Relaxed structures: LaBiFe2O6

In LaBiFe2O6, one Fe atom in 6 (site 1 of 2) was replaced by Co or Cd. All runs used one cell of 30 atoms, in which the atoms and the lattice relaxed.

Co substituting for Fe (site 1 of 2) in LaBiFe2O6 (R3), 1 in 6, spin-polarized, relaxed in PBE (VASP):
30
Lattice="2.8048 -4.8581 0 -5.6096 0 0 0 0 -13.7168" pbc="T T T"
Bi 0 0 -13.691
O -3.969 -2.766 -13.153
O -1.229 -2.054 -13.153
O -3.216 -0.038 -13.153
Fe 0 -3.239 -12.231
La -2.805 -1.619 -11.174
O 1.13 -4.359 -10.786
O -1.535 -3.658 -10.786
O 0.405 -1.7 -10.786
Fe 0 0 -9.841
Bi 0 -3.239 -9.071
O -3.219 -3.278 -8.553
O -1.161 -1.149 -8.553
O -4.034 -0.431 -8.553
Fe -2.805 -1.619 -7.648
La 0 0 -6.548
O -1.664 -2.738 -6.207
O -4.344 -2.048 -6.207
O -2.406 -0.072 -6.207
Fe 0 -3.239 -5.275
Bi -2.805 -1.619 -4.473
O -1.138 -4.397 -4.01
O 1.572 -3.645 -4.01
O -0.434 -1.674 -4.01
Co 0 0 -3.09
La 0 -3.239 -2.029
O -2.409 -3.31 -1.673
O -4.467 -1.117 -1.673
O -1.539 -0.431 -1.673
Fe -2.805 -1.619 -0.724

Cd substituting for Fe (site 1 of 2) in LaBiFe2O6 (R3), 1 in 6, spin-polarized, relaxed in PBE (VASP):
30
Lattice="2.8239 -4.8911 0 -5.6478 0 0 0 0 -14.1501" pbc="T T T"
Bi 0 0 -14.06
O -3.958 -2.804 -13.411
O -1.241 -2.026 -13.411
O -3.273 -0.062 -13.411
Fe 0 -3.261 -12.577
La -2.824 -1.63 -11.467
O 1.137 -4.385 -11.073
O -1.542 -3.683 -11.073
O 0.405 -1.714 -11.073
Fe 0 0 -10.168
Bi 0 -3.261 -9.399
O -3.228 -3.297 -8.854
O -1.179 -1.147 -8.854
O -4.065 -0.448 -8.854
Fe -2.824 -1.63 -7.978
La 0 0 -6.895
O -1.657 -2.783 -6.506
O -4.406 -2.065 -6.506
O -2.409 -0.043 -6.506
Fe 0 -3.261 -5.523
Bi -2.824 -1.63 -4.816
O -1.007 -4.427 -4.318
O 1.514 -3.55 -4.318
O -0.507 -1.805 -4.318
Cd 0 0 -3.145
La 0 -3.261 -2.209
O -2.294 -3.287 -1.53
O -4.523 -1.261 -1.53
O -1.654 -0.344 -1.53
Fe -2.824 -1.63 -0.543
